Relaxed structures: Sr3Cu2Ga7

In Sr3Cu2Ga7, one Cu atom in 6 was replaced by Mn, Ni or Zn. All runs used one cell of 36 atoms, in which the atoms and the lattice relaxed.

Sr3Cu2Ga7 (C2/m), relaxed in PBEsol:
{"group": "C2/m", "cell": {"a": 9.732, "b": 5.621, "c": 9.191, "beta": 110.53}, "sites": [["Cu", "4i", 0.1641, 0.5, 0.9907], ["Ga", "2d", 0, 0.5, 0.5], ["Ga", "4i", 0.0797, 0.5, 0.2284], ["Ga", "8j", 0.1754, 0.2437, 0.7712], ["Sr", "2a", 0, 0, 0], ["Sr", "4i", 0.1426, 0, 0.4276]]}

Sr3Cu2Ga7 (C2/m), relaxed in HSE06:
{"group": "C2/m", "cell": {"a": 9.871, "b": 5.703, "c": 9.353, "beta": 110.45}, "sites": [["Cu", "4i", 0.164, 0.5, 0.99], ["Ga", "2d", 0, 0.5, 0.5], ["Ga", "4i", 0.0801, 0.5, 0.2297], ["Ga", "8j", 0.175, 0.2435, 0.7699], ["Sr", "2a", 0, 0, 0], ["Sr", "4i", 0.1423, 0, 0.4268]]}

Mn substituting for Cu in Sr3Cu2Ga7 (C2/m), 1 in 6, spin-polarized, relaxed in r2SCAN:
36
Lattice="-2.8332 1.6358 8.6966 8.523 -4.9207 0.0103 8.5239 4.9224 0.0052" pbc="T T T"
Sr 5.683 -0.063 0.013
Sr 0.055 0.031 0.007
Sr 11.302 0.037 0.015
Cu 8.526 -1.639 0.121
Cu 11.366 3.28 0.121
Ga 4.303 -2.478 1.996
Ga 7.062 -2.494 1.977
Ga 9.979 -2.487 2.001
Ga 8.518 0.05 1.996
Ga 14.22 0.046 2.04
Ga 2.85 0.052 1.972
Ga 4.231 2.427 2.03
Ga 7.148 2.436 2
Ga 9.899 2.442 1.996
Sr 5.688 0.002 3.735
Sr 11.372 -0.003 3.709
Sr 8.526 4.916 3.735
Ga 8.542 -1.636 4.383
Ga 5.676 3.285 4.394
Ga 11.371 3.264 4.383
Sr 5.708 -3.267 4.986
Sr 2.843 1.611 4.981
Sr 8.511 1.649 4.985
Ga 9.94 -0.827 6.624
Ga 11.369 1.649 6.624
Ga 4.276 4.094 6.636
Ga 1.384 -0.799 6.743
Ga 7.066 -0.798 6.748
Ga 5.685 1.575 6.744
Ga 7.162 4.133 6.744
Ga 4.305 -0.798 6.757
Ga 0.003 1.592 6.751
Cu 8.636 -1.561 8.612
Cu 11.353 3.145 8.612
Cu 5.612 3.323 8.597
Mn 11.354 0.007 8.702

Mn substituting for Cu in Sr3Cu2Ga7 (C2/m), 1 in 6, spin-polarized, relaxed in PBEsol:
36
Lattice="-2.8062 1.6201 8.6203 8.4404 -4.8731 0.0097 8.4412 4.8744 0.0048" pbc="T T T"
Sr 5.627 -0.056 0.012
Sr 0.049 0.028 0.007
Sr 11.201 0.032 0.013
Cu 8.446 -1.62 0.103
Cu 11.254 3.244 0.103
Ga 4.258 -2.454 1.984
Ga 6.997 -2.469 1.966
Ga 9.881 -2.46 1.989
Ga 2.824 0.048 1.961
Ga 8.433 0.044 1.988
Ga 14.079 0.02 1.998
Ga 4.21 2.418 1.988
Ga 7.057 2.424 1.965
Ga 9.806 2.423 1.988
Sr 5.632 0.004 3.705
Sr 11.264 -0.005 3.68
Sr 8.44 4.868 3.705
Ga 8.461 -1.618 4.349
Ga 11.26 3.229 4.349
Ga 5.617 3.256 4.357
Sr 5.65 -3.241 4.933
Sr 2.818 1.601 4.928
Sr 8.426 1.634 4.932
Ga 9.861 -0.807 6.594
Ga 11.258 1.612 6.594
Ga 4.221 4.062 6.61
Ga 1.378 -0.792 6.67
Ga 4.256 -0.791 6.686
Ga 7.002 -0.797 6.675
Ga 0 1.583 6.681
Ga 5.632 1.574 6.673
Ga 7.081 4.083 6.673
Cu 8.54 -1.554 8.548
Cu 11.244 3.129 8.548
Cu 5.567 3.284 8.542
Mn 11.249 0.004 8.626

Ni substituting for Cu in Sr3Cu2Ga7 (C2/m), 1 in 6, relaxed in r2SCAN:
36
Lattice="-2.822 1.6293 8.6716 8.487 -4.9 0.0094 8.4893 4.9038 0.0047" pbc="T T T"
Sr 5.659 0.004 0.006
Sr 11.319 0.002 0.012
Sr 8.487 4.903 0.006
Cu 8.484 -1.626 0.096
Ni 5.658 3.27 0.1
Cu 11.311 3.271 0.096
Ga 14.15 0.027 1.927
Ga 4.226 2.437 1.918
Ga 7.091 2.443 1.925
Ga 7.038 -2.48 1.984
Ga 9.941 -2.463 1.986
Ga 2.839 0.046 1.98
Ga 8.486 0.041 1.993
Ga 9.868 2.435 1.993
Ga 12.764 2.427 1.986
Sr 0.001 -0.001 3.71
Sr 5.661 0.001 3.715
Sr 11.324 -0.001 3.729
Ga 5.661 3.268 4.334
Ga 8.495 -1.63 4.374
Ga 11.32 3.263 4.374
Sr 2.841 1.639 4.954
Sr 8.488 1.636 4.959
Sr 14.149 1.625 4.964
Ga 4.295 -0.797 6.693
Ga 7.044 -0.794 6.697
Ga 0.009 1.58 6.688
Ga 5.658 1.597 6.694
Ga 7.107 4.106 6.694
Ga 9.87 4.102 6.697
Ga 9.958 -0.785 6.764
Ga 11.32 1.574 6.764
Ga 4.211 4.106 6.764
Cu 8.471 -1.658 8.585
Cu 2.843 -1.606 8.58
Cu 5.697 3.247 8.598

Ni substituting for Cu in Sr3Cu2Ga7 (C2/m), 1 in 6, relaxed in PBEsol:
36
Lattice="-2.7991 1.616 8.595 8.4184 -4.8604 0.0094 8.4201 4.8634 0.0047" pbc="T T T"
Sr 5.613 0.004 0.006
Sr 11.228 0.001 0.012
Sr 8.418 4.862 0.006
Cu 8.415 -1.614 0.085
Ni 5.614 3.242 0.081
Cu 11.219 3.244 0.085
Ga 14.036 0.022 1.92
Ga 4.195 2.419 1.91
Ga 7.031 2.424 1.915
Ga 6.987 -2.457 1.977
Ga 9.856 -2.441 1.979
Ga 2.816 0.039 1.973
Ga 8.419 0.036 1.984
Ga 9.792 2.416 1.984
Ga 12.656 2.41 1.979
Sr 5.615 0.001 3.682
Sr 11.232 -0.002 3.696
Sr 8.421 4.861 3.682
Ga 8.428 -1.617 4.331
Ga 5.613 3.242 4.292
Ga 11.229 3.235 4.331
Sr 2.817 1.625 4.912
Sr 8.419 1.622 4.917
Sr 14.034 1.612 4.921
Ga 4.255 -0.792 6.626
Ga 6.991 -0.79 6.632
Ga 0.008 1.573 6.622
Ga 5.612 1.587 6.626
Ga 7.046 4.071 6.626
Ga 9.794 4.065 6.632
Ga 9.87 -0.783 6.695
Ga 11.227 1.569 6.695
Ga 4.182 4.069 6.693
Cu 2.82 -1.592 8.519
Cu 8.401 -1.645 8.524
Cu 5.651 3.221 8.532

Zn substituting for Cu in Sr3Cu2Ga7 (C2/m), 1 in 6, relaxed in r2SCAN:
36
Lattice="-2.8331 1.6357 8.6843 8.5223 -4.9204 0.0102 8.5215 4.919 0.0051" pbc="T T T"
Sr 0.012 0.006 0.003
Sr 5.681 -0.014 0.008
Sr 11.35 0.006 0.01
Cu 2.839 -1.634 0.101
Cu 8.516 -1.642 0.106
Zn 5.673 3.284 0.094
Ga 4.294 -2.475 1.981
Ga 7.07 -2.477 1.99
Ga 9.971 -2.481 1.986
Ga 2.839 0.035 1.985
Ga 8.533 0.036 1.986
Ga 14.208 0.086 2.046
Ga 4.188 2.412 2.036
Ga 7.177 2.416 2.032
Ga 9.916 2.431 1.986
Sr 0.004 -0.003 3.715
Sr 5.686 -0.003 3.72
Sr 11.365 -0.003 3.72
Ga 2.845 -1.638 4.32
Ga 8.522 -1.646 4.325
Ga 5.688 3.275 4.331
Sr 5.691 -3.273 4.99
Sr 2.839 1.628 4.985
Sr 8.525 1.637 4.989
Ga 4.305 -0.8 6.718
Ga 7.072 -0.8 6.726
Ga 9.957 -0.818 6.662
Ga 0.004 1.591 6.713
Ga 5.683 1.583 6.719
Ga 11.367 1.625 6.662
Ga 4.256 4.102 6.657
Ga 7.15 4.126 6.719
Ga 9.909 4.114 6.726
Cu 8.543 -1.642 8.605
Cu 5.684 3.277 8.593
Cu 11.374 3.261 8.605

Zn substituting for Cu in Sr3Cu2Ga7 (C2/m), 1 in 6, relaxed in PBEsol:
36
Lattice="-2.8077 1.621 8.6157 8.4487 -4.8779 0.0114 8.4481 4.8768 0.0057" pbc="T T T"
Sr 0.012 0.006 0.002
Sr 5.633 -0.014 0.008
Cu 2.814 -1.619 0.087
Cu 8.442 -1.628 0.093
Zn 5.622 3.257 0.083
Ga 4.255 -2.451 1.971
Ga 7.012 -2.454 1.981
Ga 9.883 -2.459 1.977
Ga 2.814 0.032 1.976
Ga 8.459 0.033 1.976
Ga 14.086 0.075 2.044
Ga 4.161 2.396 2.033
Ga 7.105 2.401 2.028
Ga 9.833 2.412 1.976
Sr 0.005 -0.002 3.686
Sr 5.637 -0.004 3.691
Sr 11.267 -0.002 3.69
Ga 2.821 -1.622 4.29
Ga 8.448 -1.633 4.296
Ga 5.642 3.245 4.309
Sr 2.815 1.614 4.947
Sr 5.642 -3.245 4.953
Sr 8.453 1.622 4.951
Ga 9.871 -0.811 6.599
Ga 11.27 1.611 6.599
Ga 4.219 4.067 6.597
Ga 1.384 -0.8 6.661
Ga 4.262 -0.795 6.657
Ga 7.017 -0.799 6.666
Ga 0.003 1.584 6.651
Ga 5.636 1.575 6.659
Ga 7.086 4.086 6.659
Cu 8.478 -1.625 8.55
Cu 11.278 3.225 8.55
Cu 5.632 3.251 8.537
Sr 8.444 1.628 8.626

Zn substituting for Cu in Sr3Cu2Ga7 (C2/m), 1 in 6, relaxed in HSE06:
36
Lattice="-2.8489 1.6448 8.7708 8.574 -4.9502 0.0122 8.5734 4.9492 0.0061" pbc="T T T"
Sr 0.015 0.008 0.004
Sr 5.716 -0.018 0.01
Sr 11.415 0.009 0.013
Cu 8.568 -1.65 0.103
Cu 2.855 -1.645 0.097
Zn 5.71 3.303 0.092
Ga 4.314 -2.489 2.022
Ga 7.12 -2.491 2.032
Ga 10.028 -2.492 2.028
Ga 2.859 0.03 2.026
Ga 8.587 0.031 2.028
Ga 9.982 2.447 2.028
Ga 14.295 0.086 2.087
Ga 4.214 2.427 2.075
Ga 7.22 2.431 2.075
Sr 0.006 -0.003 3.746
Sr 5.721 -0.004 3.752
Sr 11.434 -0.002 3.756
Ga 8.573 -1.657 4.373
Ga 2.864 -1.646 4.367
Ga 5.725 3.294 4.372
Sr 5.727 -3.295 5.045
Sr 2.859 1.638 5.039
Sr 8.576 1.648 5.045
Ga 10.015 -0.824 6.713
Ga 11.436 1.638 6.713
Ga 4.288 4.124 6.705
Ga 4.332 -0.807 6.765
Ga 7.119 -0.805 6.773
Ga 0.006 1.602 6.758
Ga 5.716 1.597 6.767
Ga 9.972 4.137 6.773
Ga 7.19 4.151 6.767
Cu 8.595 -1.652 8.697
Cu 5.719 3.298 8.687
Cu 11.444 3.281 8.697
